Computed properties of Al2SSeTe (Cm)

Al2SSeTe was modelled from Ga2SSeTe (Cm; itself made from Ga2Se3 by substitution) by replacing Ga by Al.

Structure relaxed by r2SCAN in our DFT code. Also run on that structure: the hybrid HSE06 (our DFT code).

Computing times, on virtual CPUs of a shared AMD EPYC server
Method | k-points | One run
r2SCAN (our DFT code) | 7×5×7 | 57 s on 1 CPU
mBJ (VASP) | 7×5×7 | not given
mTASK (VASP) | 7×5×7 | not given
HSE06 (our DFT code) | 4×3×4 | 53 s on 1 CPU
DD-RSH-CAM (VASP) | 4×3×4 | not given
One run is the wall time to compute the 5-atom cell from scratch, at fixed geometry with those k-points, plus any analysis of its bands, orbitals and charges, which differs between methods. One run of DD-RSH-CAM (VASP) leaves out the run for its permittivity.

Spin-orbit coupling is left out of the properties listed below, though the crystal holds Te. The formation energy's elemental references include the S8 molecule. For the thermal conductivity, force constants were fitted to randomly displaced supercells, with k-meshes of their own, for the phonons' Boltzmann equation with three-phonon, four-phonon and isotope scattering. The crystal is perfect, ordered and at its 0 K volume, and conduction and scattering by electrons are left out. With r2SCAN or PBEsol, half of about 90 measured crystals came within a fifth and nine in ten within a factor of 2, not counting the softest and most anharmonic, for which no value is given. A random alloy can conduct several times less than an ordered one, and tens of times less if its masses differ widely. A learned potential lacks long-range dipole forces, and is typically 10 to 25% from DFT.

Property | r2SCAN | HSE06
Band gap (eV) | 1.71 | 2.14
Formation energy (eV/atom) | −0.894 | n/a
Volume per atom (Å³) | 26.82 | n/a
Mean lattice thermal conductivity at 300 K (W/(m K)) | 8.83 | n/a

In r2SCAN the gap is direct; the valence edge is mainly Se p; the conduction edge is mainly Al p. mTASK in the program VASP disagrees on the band gap, giving 2.94 eV. Local-orbital LDA in the program CP2K disagrees on the band gap, giving 1.05 eV.

At 0 K, r2SCAN finds no imaginary vibration at the zone centre.

The crystal is monoclinic (Cm). Its primitive cell in POSCAR format:
Al2SSeTe
1.0
0 3.9253 0
-2.3878 0 5.3111
4.0279 -1.9626 5.3508
S Al Se Te
1 2 1 1
Direct
0.6719 0.5921 0.3437
0.8348 0.191 0.6695
0.1557 0.8343 0.3114
0.9965 0.2441 0.9929
0.3412 0.8885 0.6824